Relaxed structures: HfZrS2Se2

In a sheet of HfZrS2Se2, one Se atom in 12 (site 1 of 4) was replaced by P or Bi. All runs used one cell of 36 atoms, in which the atoms and the in-plane lattice relaxed.

A sheet of HfZrS2Se2, relaxed in r2SCAN (our DFT code):
36
Lattice="11.2062 0 0 0 12.9109 0 0 0 16.2683" pbc="T T F"
Se 0 4.279 6.529
Se 3.735 4.279 6.529
Se 7.471 4.279 6.529
Se 1.868 7.537 6.506
Se 5.603 7.537 6.506
Se 9.339 7.537 6.506
Se 0 10.791 6.576
Se 3.735 10.791 6.576
Se 7.471 10.791 6.576
S 1.868 1.059 6.783
S 5.603 1.059 6.783
S 9.339 1.059 6.783
Hf 0 6.451 8.094
Hf 3.735 6.451 8.094
Hf 7.471 6.451 8.094
Hf 1.868 9.658 8.135
Hf 5.603 9.658 8.135
Hf 9.339 9.658 8.135
Zr 0 0.031 8.191
Zr 3.735 0.031 8.191
Zr 7.471 0.031 8.191
Zr 1.868 3.223 8.172
Zr 5.603 3.223 8.172
Zr 9.339 3.223 8.172
S 1.868 5.43 9.493
S 5.603 5.43 9.493
S 9.339 5.43 9.493
S 0 8.576 9.487
S 3.735 8.576 9.487
S 7.471 8.576 9.487
S 0 2.199 9.589
S 3.735 2.199 9.589
S 7.471 2.199 9.589
Se 1.868 11.775 9.764
Se 5.603 11.775 9.764
Se 9.339 11.775 9.764

A sheet of HfZrS2Se2, relaxed in PBEsol (our DFT code):
36
Lattice="11.0326 0 0 0 12.692 0 0 0 16.2683" pbc="T T F"
Se 0 4.208 6.515
Se 3.678 4.208 6.515
Se 7.355 4.208 6.515
Se 1.839 7.408 6.495
Se 5.516 7.408 6.495
Se 9.194 7.408 6.495
Se 0 10.607 6.554
Se 3.678 10.607 6.554
Se 7.355 10.607 6.554
S 1.839 1.04 6.764
S 5.516 1.04 6.764
S 9.194 1.04 6.764
Hf 0 6.34 8.104
Hf 3.678 6.34 8.104
Hf 7.355 6.34 8.104
Hf 1.839 9.496 8.139
Hf 5.516 9.496 8.139
Hf 9.194 9.496 8.139
Zr 0 0.029 8.183
Zr 3.678 0.029 8.183
Zr 7.355 0.029 8.183
Zr 1.839 3.166 8.172
Zr 5.516 3.166 8.172
Zr 9.194 3.166 8.172
S 1.839 5.335 9.514
S 5.516 5.335 9.514
S 9.194 5.335 9.514
S 0 8.437 9.508
S 3.678 8.437 9.508
S 7.355 8.437 9.508
S 0 2.159 9.596
S 3.678 2.159 9.596
S 7.355 2.159 9.596
Se 1.839 11.58 9.776
Se 5.516 11.58 9.776
Se 9.194 11.58 9.776

A sheet of HfZrS2Se2, relaxed in HSE06 (VASP):
36
Lattice="11.1442 0 0 0 12.8432 0 0 0 16.2683" pbc="T T F"
Se 0 4.257 6.53
Se 3.715 4.257 6.53
Se 7.429 4.257 6.53
Se 1.857 7.498 6.508
Se 5.572 7.498 6.508
Se 9.287 7.498 6.508
Se 0 10.734 6.575
Se 3.715 10.734 6.575
Se 7.429 10.734 6.575
S 1.857 1.055 6.782
S 5.572 1.055 6.782
S 9.287 1.055 6.782
Hf 0 6.417 8.094
Hf 3.715 6.417 8.094
Hf 7.429 6.417 8.094
Hf 1.857 9.606 8.133
Hf 5.572 9.606 8.133
Hf 9.287 9.606 8.133
Zr 0 0.029 8.191
Zr 3.715 0.029 8.191
Zr 7.429 0.029 8.191
Zr 1.857 3.206 8.171
Zr 5.572 3.206 8.171
Zr 9.287 3.206 8.171
S 1.857 5.403 9.494
S 5.572 5.403 9.494
S 9.287 5.403 9.494
S 0 8.532 9.487
S 3.715 8.532 9.487
S 7.429 8.532 9.487
S 0 2.187 9.589
S 3.715 2.187 9.589
S 7.429 2.187 9.589
Se 1.857 11.714 9.764
Se 5.572 11.714 9.764
Se 9.287 11.714 9.764

P substituting for Se (site 1 of 4) in a sheet of HfZrS2Se2, 1 in 12, relaxed in r2SCAN (our DFT code):
36
Lattice="11.1578 0 0 0 12.8607 0 0 0 16.2683" pbc="T T F"
Se 3.728 4.283 6.517
Se 7.43 4.283 6.517
Se 1.856 7.493 6.51
Se 5.579 7.506 6.508
Se 9.302 7.493 6.51
P 0 4.29 6.642
Se 0 10.719 6.558
Se 3.715 10.736 6.564
Se 7.443 10.736 6.564
S 1.857 1.052 6.739
S 9.3 1.052 6.739
S 5.579 1.066 6.755
Zr 1.793 3.249 8.123
Zr 9.365 3.249 8.123
Hf 0 6.359 8.117
Hf 3.716 6.42 8.114
Hf 7.442 6.42 8.114
Hf 1.85 9.604 8.15
Hf 5.579 9.63 8.135
Hf 9.308 9.604 8.15
Zr 0 0.04 8.152
Zr 3.709 0.056 8.171
Zr 7.449 0.056 8.171
Zr 5.579 3.202 8.196
S 1.891 5.409 9.534
S 5.579 5.404 9.515
S 9.267 5.409 9.534
S 0 8.544 9.514
S 3.723 8.551 9.503
S 7.435 8.551 9.503
S 0 2.15 9.591
S 3.709 2.183 9.582
S 7.449 2.183 9.582
Se 1.857 11.738 9.753
Se 5.579 11.743 9.754
Se 9.301 11.738 9.753

P substituting for Se (site 1 of 4) in a sheet of HfZrS2Se2, 1 in 12, relaxed in PBEsol (our DFT code):
36
Lattice="10.9796 0 0 0 12.6321 0 0 0 16.2683" pbc="T T F"
Se 3.671 4.208 6.503
Se 7.309 4.208 6.503
Se 1.826 7.358 6.496
Se 5.49 7.372 6.497
Se 9.154 7.358 6.496
Se 0 10.525 6.537
Se 3.656 10.543 6.544
Se 7.323 10.543 6.544
P 0 4.218 6.63
S 1.827 1.033 6.716
S 5.49 1.049 6.737
S 9.152 1.033 6.716
Zr 0 0.038 8.146
Zr 1.771 3.185 8.122
Zr 9.209 3.185 8.122
Hf 0 6.249 8.128
Hf 3.658 6.305 8.125
Hf 7.322 6.305 8.125
Hf 5.49 9.464 8.142
Zr 3.648 0.053 8.162
Zr 7.332 0.053 8.162
Zr 5.49 3.143 8.196
Hf 1.821 9.433 8.151
Hf 9.159 9.433 8.151
S 5.49 5.307 9.538
S 0 8.394 9.537
S 3.663 8.406 9.525
S 7.317 8.406 9.525
S 0 2.106 9.597
S 3.644 2.144 9.592
S 7.336 2.144 9.592
S 1.862 5.309 9.553
S 9.118 5.309 9.553
Se 1.827 11.535 9.765
Se 5.49 11.542 9.766
Se 9.152 11.535 9.765

P substituting for Se (site 1 of 4) in a sheet of HfZrS2Se2, 1 in 12, relaxed in HSE06 (VASP):
36
Lattice="11.0915 0 0 0 12.7887 0 0 0 16.2683" pbc="T T F"
Se 3.701 4.265 6.517
Se 7.39 4.265 6.517
Se 1.843 7.448 6.516
Se 9.248 7.448 6.516
Se 5.546 7.464 6.513
P 0 4.272 6.644
Se 0 10.656 6.555
Se 3.693 10.672 6.561
Se 7.398 10.672 6.561
S 1.846 1.052 6.734
S 5.546 1.065 6.748
S 9.245 1.052 6.734
Zr 0 0.036 8.144
Zr 1.782 3.229 8.13
Zr 9.309 3.229 8.13
Hf 0 6.324 8.131
Hf 3.695 6.384 8.12
Hf 7.397 6.384 8.12
Hf 1.839 9.548 8.147
Hf 9.252 9.548 8.147
Hf 5.546 9.575 8.136
Zr 3.685 0.051 8.162
Zr 7.406 0.051 8.162
Zr 5.546 3.181 8.189
S 1.882 5.378 9.542
S 5.546 5.371 9.518
S 9.209 5.378 9.542
S 0 8.5 9.518
S 3.701 8.506 9.505
S 7.391 8.506 9.505
S 0 2.132 9.592
S 3.688 2.168 9.578
S 7.404 2.168 9.578
Se 1.846 11.675 9.748
Se 5.546 11.682 9.749
Se 9.246 11.675 9.748

Bi substituting for Se (site 1 of 4) in a sheet of HfZrS2Se2, 1 in 12, relaxed in r2SCAN (our DFT code):
36
Lattice="11.1148 0 0 0 12.9683 0 0 0 16.2683" pbc="T T F"
Bi 0 4.353 6.073
Se 3.602 4.332 6.484
Se 7.512 4.332 6.484
Se 5.557 7.571 6.513
Se 1.836 7.577 6.552
Se 9.279 7.577 6.552
Se 0 10.828 6.594
Se 3.701 10.822 6.569
Se 7.413 10.822 6.569
S 5.557 1.057 6.716
S 1.825 1.072 6.8
S 9.29 1.072 6.8
Zr 5.557 3.209 8.073
Hf 3.715 6.491 8.107
Hf 7.4 6.491 8.107
Hf 5.557 9.718 8.147
Zr 3.692 0.024 8.152
Zr 7.423 0.024 8.152
Hf 0 6.517 8.235
Hf 1.856 9.696 8.167
Hf 9.258 9.696 8.167
Zr 0 12.966 8.195
Zr 1.859 3.21 8.276
Zr 9.256 3.21 8.276
S 1.868 5.445 9.542
S 5.557 5.404 9.462
S 9.247 5.445 9.542
S 3.713 8.606 9.512
S 7.402 8.606 9.512
S 0 2.195 9.638
S 3.764 2.203 9.565
S 7.351 2.203 9.565
S 0 8.662 9.556
Se 5.557 11.828 9.748
Se 1.875 11.841 9.779
Se 9.239 11.841 9.779

Bi substituting for Se (site 1 of 4) in a sheet of HfZrS2Se2, 1 in 12, relaxed in PBEsol (our DFT code):
36
Lattice="10.9212 0 0 0 12.7224 0 0 0 16.2683" pbc="T T F"
Bi 0 4.3 6.103
Se 3.518 4.264 6.471
Se 7.404 4.264 6.471
Se 5.461 7.41 6.503
Se 3.631 10.604 6.518
Se 7.29 10.604 6.518
Se 1.781 7.393 6.559
Se 9.14 7.393 6.559
Se 0 10.618 6.558
S 5.461 1.04 6.657
S 1.772 1.08 6.771
S 9.149 1.08 6.771
Zr 5.461 3.148 8.046
Zr 3.626 0.029 8.107
Zr 7.295 0.029 8.107
Hf 3.656 6.371 8.136
Hf 7.265 6.371 8.136
Hf 5.461 9.542 8.129
Hf 1.826 9.517 8.157
Hf 9.096 9.517 8.157
Zr 0 12.714 8.184
Zr 1.838 3.143 8.297
Zr 9.083 3.143 8.297
Hf 0 6.4 8.325
S 5.461 5.278 9.495
S 3.651 8.462 9.53
S 7.27 8.462 9.53
S 3.715 2.143 9.565
S 7.206 2.143 9.565
S 1.856 5.33 9.601
S 9.065 5.33 9.601
S 0 8.525 9.595
S 0 2.138 9.655
Se 5.461 11.617 9.732
Se 1.855 11.62 9.776
Se 9.066 11.62 9.776

Bi substituting for Se (site 1 of 4) in a sheet of HfZrS2Se2, 1 in 12, relaxed in HSE06 (VASP):
36
Lattice="11.0495 0 0 0 12.9027 0 0 0 16.2683" pbc="T T F"
Bi 0 4.339 6.076
Se 3.573 4.311 6.483
Se 7.477 4.311 6.483
Se 5.525 7.534 6.514
Se 1.825 7.54 6.555
Se 9.225 7.54 6.555
Se 0 10.771 6.596
Se 3.679 10.765 6.569
Se 7.371 10.765 6.569
S 5.525 1.05 6.714
S 1.814 1.067 6.8
S 9.235 1.067 6.8
Zr 5.525 3.196 8.064
Hf 3.691 6.46 8.105
Hf 7.358 6.46 8.105
Hf 5.525 9.668 8.146
Zr 0 -0.001 8.197
Zr 3.67 0.021 8.151
Zr 7.379 0.021 8.151
Hf 0 6.482 8.236
Hf 1.844 9.647 8.168
Hf 9.205 9.647 8.168
Zr 1.847 3.194 8.276
Zr 9.203 3.194 8.276
S 1.86 5.418 9.546
S 5.525 5.374 9.458
S 9.19 5.418 9.546
S 3.692 8.561 9.512
S 7.357 8.561 9.512
S 0 2.179 9.643
S 3.746 2.191 9.561
S 7.304 2.191 9.561
S 0 8.62 9.558
Se 5.525 11.77 9.747
Se 1.865 11.782 9.779
Se 9.184 11.782 9.779
